Relaxed structures: In4AlPAs4

In In4AlPAs4, one As atom in 12 (next to 2 Al and 2 In) was replaced by Si or Ge. All runs used one cell of 30 atoms, in which the atoms and the lattice relaxed.

Si substituting for As (next to 2 Al and 2 In) in In4AlPAs4 (I-4m2), 1 in 12, relaxed in r2SCAN:
30
Lattice="4.2297 4.2024 0 4.2328 -8.4078 0 2.1149 2.1012 -15.0269" pbc="T T T"
P 4.231 -0.001 -15.018
In 6.347 -4.205 -13.575
In 6.352 -0.004 -13.558
In 6.339 4.204 -13.558
As 6.333 -2.112 -11.986
As 2.129 2.11 -11.986
As 6.346 2.1 -11.986
In 8.462 -2.104 -10.446
In 4.223 -2.025 -10.401
In 4.239 2.023 -10.401
As 4.243 -4.195 -8.849
As 8.451 -4.215 -8.849
Si 4.231 -0.001 -8.799
Al 6.347 -4.205 -7.52
Al 2.121 -0.003 -7.539
Al 6.341 0.001 -7.539
As 6.334 -6.305 -6.176
As 6.36 -2.105 -6.176
As 6.346 2.1 -6.171
In 4.232 -6.306 -4.592
In 4.236 -2.096 -4.614
In 4.226 2.094 -4.614
As 4.228 -4.196 -3.033
As 4.231 -0.001 -3.032
As 4.233 4.194 -3.033
In 6.347 -4.205 -1.48
In 2.117 -0.008 -1.472
In 6.344 0.005 -1.472
P 6.346 -2.103 -0.005
P 2.116 2.101 -0.005

Si substituting for As (next to 2 Al and 2 In) in In4AlPAs4 (I-4m2), 1 in 12, relaxed in PBEsol (doubtful: it relaxed to a cell whose proportions differ from the given one's by over 8%):
30
Lattice="4.2154 4.1889 0 4.2211 -8.3834 0 2.1077 2.0944 -14.9605" pbc="T T T"
P 4.217 -0.002 -14.95
In 6.328 -4.194 -13.518
In 6.332 -0.005 -13.5
In 6.318 4.19 -13.5
As 6.311 -2.108 -11.935
As 2.124 2.104 -11.935
As 6.325 2.093 -11.934
In 8.436 -2.099 -10.404
In 4.209 -2.019 -10.355
In 4.225 2.016 -10.355
As 4.23 -4.183 -8.819
Si 4.217 -0.002 -8.765
As 4.204 4.179 -8.819
Al 6.328 -4.194 -7.489
Al 2.113 -0.003 -7.51
Al 6.321 -0.001 -7.51
As 6.314 -6.289 -6.145
As 6.341 -2.098 -6.145
As 6.325 2.093 -6.143
In 4.22 -6.288 -4.567
In 4.223 -2.089 -4.592
In 4.212 2.085 -4.592
As 4.215 -4.183 -3.017
As 4.217 -0.002 -3.015
As 4.219 4.179 -3.017
In 6.328 -4.194 -1.469
In 2.111 -0.008 -1.46
In 6.324 0.005 -1.46
P 6.325 -2.098 -0.005
P 2.109 2.094 -0.005

Ge substituting for As (next to 2 Al and 2 In) in In4AlPAs4 (I-4m2), 1 in 12, relaxed in r2SCAN:
30
Lattice="4.2356 4.2021 0 4.2364 -8.405 0 2.1178 2.101 -15.0472" pbc="T T T"
P 4.236 0 -15.041
In 6.354 -4.203 -13.6
In 6.361 -0.004 -13.585
In 6.347 4.206 -13.585
As 6.361 -6.295 -12.008
As 6.347 -2.111 -12.008
As 6.354 2.101 -12.014
In 8.472 -2.102 -10.459
In 4.229 -2.034 -10.437
In 4.243 2.034 -10.437
As 4.253 -4.19 -8.861
As 8.455 -4.215 -8.861
Ge 4.236 0 -8.788
Al 6.354 -4.203 -7.528
Al 2.102 -0.003 -7.534
Al 6.37 0.002 -7.534
As 6.337 -6.3 -6.178
As 6.371 -2.106 -6.178
As 6.354 2.101 -6.169
In 4.236 -6.304 -4.59
In 4.243 -2.091 -4.617
In 4.228 2.091 -4.617
As 4.233 -4.192 -3.035
As 4.236 0 -3.032
As 4.239 4.192 -3.035
In 6.354 -4.203 -1.484
In 2.12 -0.008 -1.476
In 6.352 0.008 -1.476
P 6.354 -2.1 -0.009
P 2.118 2.1 -0.009

Ge substituting for As (next to 2 Al and 2 In) in In4AlPAs4 (I-4m2), 1 in 12, relaxed in PBEsol (doubtful: it relaxed to a cell whose proportions differ from the given one's by over 8%):
30
Lattice="4.2224 4.1905 0 4.2252 -8.3837 0 2.1112 2.0952 -14.9758" pbc="T T T"
P 4.223 -0.001 -14.967
In 6.336 -4.193 -13.538
In 6.342 -0.005 -13.522
In 6.328 4.194 -13.522
As 6.326 -2.107 -11.953
As 2.121 2.105 -11.953
As 6.335 2.094 -11.957
In 8.447 -2.098 -10.414
In 4.216 -2.03 -10.387
In 4.231 2.028 -10.387
As 4.242 -4.18 -8.829
As 8.43 -4.205 -8.829
Ge 4.223 -0.001 -8.751
Al 6.336 -4.193 -7.494
Al 2.092 -0.003 -7.502
Al 6.355 0.001 -7.502
As 6.318 -6.286 -6.145
As 6.354 -2.1 -6.145
As 6.335 2.094 -6.138
In 4.225 -6.288 -4.564
In 4.232 -2.085 -4.593
In 4.215 2.083 -4.593
As 4.221 -4.18 -3.017
As 4.223 -0.001 -3.014
As 4.226 4.178 -3.017
In 6.336 -4.193 -1.472
In 2.113 -0.009 -1.463
In 6.333 0.007 -1.463
P 6.335 -2.096 -0.008
P 2.112 2.094 -0.008
